Relaxed structures: Zr3TiC4

In Zr3TiC4, one C atom in 16 (next to 6 Zr) was replaced by B or Cl. All runs used one cell of 32 atoms, in which the atoms and the lattice relaxed.

B substituting for C (next to 6 Zr) in Zr3TiC4 (Pm-3m), 1 in 16, relaxed in r2SCAN (VASP):
{"group": "Im-3m", "cell": {"a": 9.29}, "sites": [["B", "2a", 0, 0, 0], ["C", "6b", 0, 0, 0.5], ["C", "24h", 0, 0.2504, 0.2504], ["Ti", "8c", 0.25, 0.25, 0.25], ["Zr", "12d", 0, 0.25, 0.5], ["Zr", "12e", 0, 0, 0.2535]]}

B substituting for C (next to 6 Zr) in Zr3TiC4 (Pm-3m), 1 in 16, relaxed in PBEsol (Quantum ESPRESSO):
{"group": "Im-3m", "cell": {"a": 9.2}, "sites": [["B", "2a", 0, 0, 0], ["C", "6b", 0, 0, 0.5], ["C", "24h", 0, 0.2503, 0.2503], ["Ti", "8c", 0.25, 0.25, 0.25], ["Zr", "12d", 0, 0.25, 0.5], ["Zr", "12e", 0, 0, 0.2538]]}

Cl substituting for C (next to 6 Zr) in Zr3TiC4 (Pm-3m), 1 in 16, relaxed in r2SCAN (VASP):
{"group": "Im-3m", "cell": {"a": 9.345}, "sites": [["C", "6b", 0, 0, 0.5], ["C", "24h", 0, 0.2495, 0.2495], ["Cl", "2a", 0, 0, 0], ["Ti", "8c", 0.25, 0.25, 0.25], ["Zr", "12d", 0, 0.25, 0.5], ["Zr", "12e", 0, 0, 0.266]]}

Cl substituting for C (next to 6 Zr) in Zr3TiC4 (Pm-3m), 1 in 16, relaxed in PBEsol (Quantum ESPRESSO):
{"group": "Im-3m", "cell": {"a": 9.254}, "sites": [["C", "6b", 0, 0, 0.5], ["C", "24h", 0, 0.2497, 0.2497], ["Cl", "2a", 0, 0, 0], ["Ti", "8c", 0.25, 0.25, 0.25], ["Zr", "12d", 0, 0.25, 0.5], ["Zr", "12e", 0, 0, 0.2648]]}
